Ti2ReSSe5 (Cm)

This crystal was derived from Mo2ReSSe5 (Cm; itself made from MoSe2 by substitution) by replacing Mo by Ti.

Method
We optimised the atoms and lattice with plane-wave r2SCAN+D3(BJ) in VASP, keeping the symmetry. For comparison we relaxed it with rev-vdW-DF2 (VASP).

Computing times, on virtual CPUs of a shared Intel Xeon server
Method | k-points | One run
r2SCAN+D3(BJ) (VASP) | 7×7×5 | not given
r2SCAN+D3(BJ) (GPAW) | 7×7×5 | 4.2 min on 8 CPUs
rev-vdW-DF2 (VASP) | 7×7×5 | not given
OFR2 (VASP) | 7×7×5 | not given
PBEsol+DMFT (w2dynamics) | 8×8×6 | not given
One run is the wall time to compute the 9-atom cell from scratch, at fixed geometry with those k-points, plus any analysis of its bands, orbitals and charges, which differs between methods. DMFT's k-points and times are for primitive cells, which can have fewer atoms, and one run covers its bands and all the iterations of its loop.

The formation energy's elemental references include the S8 molecule. The density of states is a broadened average over interpolated bands, and can be 20% or more from the value at the Fermi level itself.

Structure
data_Ti2ReSSe5
_symmetry_space_group_name_H-M 'Cm'
_symmetry_Int_Tables_number 8
_cell_length_a 5.807
_cell_length_b 10.103
_cell_length_c 6.575
_cell_angle_alpha 90
_cell_angle_beta 106.51
_cell_angle_gamma 90
loop_
_atom_site_label
_atom_site_fract_x
_atom_site_fract_y
_atom_site_fract_z
S1 0.0695 0 0.2352
Se1 0.4205 0.163 0.7464
Se2 0.0895 0.3376 0.2598
Se3 0.9103 0 0.7378
Ti1 0.1628 0.165 0.0055
Re1 0.6736 0 0.0005

Properties
Formation energy (eV/atom): r2SCAN+D3(BJ) gives −0.919, rev-vdW-DF2 gives −0.831
Volume per atom (Å³): r2SCAN+D3(BJ) gives 20.55, rev-vdW-DF2 gives 20.33
Density of states at E_F (states/eV per atom): r2SCAN+D3(BJ) gives 0.78, rev-vdW-DF2 gives 0.83

It has no band gap in r2SCAN+D3(BJ), and the states at the Fermi level are mainly Ti d and Re d. The hybrid HSE06+D3(BJ) in the program VASP has no result, as it failed a test of convergence. Dynamical mean-field theory (PBEsol+DMFT in w2dynamics; U = 3.7 eV and J = 0.57 eV on Ti d; a static U of 3 eV on S p and 3 eV on Se p) describes the paramagnet at 600 K. Such results depend on U and J, and some true Mott insulators stay metals. The paramagnet is a Fermi liquid. It has a mass enhancement of 1.1 and no large unscreened d moment.